Ta2Pd18In3Ga (I4/mmm)

This crystal was modelled from TaPd9Ga2 (P4/mmm) by rearranging the Ga and Ta atoms into a pattern of space group I4/mmm, then replacing 75% of the Ga by In in an ordered pattern.

How was it computed?
Structure relaxed by r2SCAN in a DFT program. Also run on that structure: the hybrid HSE06. Relaxed separately: PBEsol and the machine-learned potential MACE-MPA-0.

Computing times, on virtual CPUs of a shared Intel Xeon server
Method | k-points | One run
r2SCAN | 6×6×6 | 2.2 min on 4 CPUs
PBEsol | 6×6×6 | 2.8 min on 2 CPUs
HSE06 | 6×6×6 | 4.1 min on 16 CPUs
HSE03 | 6×6×6 | 4.1 min on 16 CPUs
MACE-MPA-0 | n/a | under 1 s on 1 CPU
One run is the wall time to compute the 24-atom cell from scratch, at fixed geometry with those k-points, plus any analysis of its bands, orbitals and charges, which differs between methods.

HSE06 tends to make a metal's bands too wide and its moments too large, so a GGA is often nearer to measurement. The density of states is a broadened average over interpolated bands, and can be 20% or more from the value at the Fermi level itself.

What does the calculation predict?
Property | r2SCAN | HSE06 | PBEsol | MACE-MPA-0
Formation energy (eV/atom) | −0.506 | n/a | −0.507 | −0.486
Volume per atom (Å³) | 15.47 | n/a | 15.17 | 16.02
Bulk modulus (GPa) | n/a | n/a | n/a | 161
Density of states within 0.4 eV of E_F (states/eV per atom) | 0.38 | 0.20 | 0.43 | n/a

It has no band gap in r2SCAN, and the states at the Fermi level are mainly Pd d. It has none in HSE06 or HSE03 either.

What is known of its stability?
At 0 K, MACE-MPA-0 finds no imaginary vibration at the zone centre. Its r2SCAN energy of mixing from TaPd9Ga2 and TaPd9In2 in the I4/mmm structure is +5 meV/atom.

Where are the atoms?
data_Ta2Pd18In3Ga
_symmetry_space_group_name_H-M 'I4/mmm'
_symmetry_Int_Tables_number 139
_cell_length_a 5.596
_cell_length_b 5.596
_cell_length_c 23.712
_cell_angle_alpha 90
_cell_angle_beta 90
_cell_angle_gamma 90
loop_
_atom_site_label
_atom_site_fract_x
_atom_site_fract_y
_atom_site_fract_z
Ga1 0 0 0
In1 0 0 0.5
In2 0 0 0.1667
Ta1 0 0 0.3369
Pd1 0 0.5 0.1673
Pd2 0.252 0.252 0.0845
Pd3 0 0.5 0
Pd4 0.25 0.25 0.25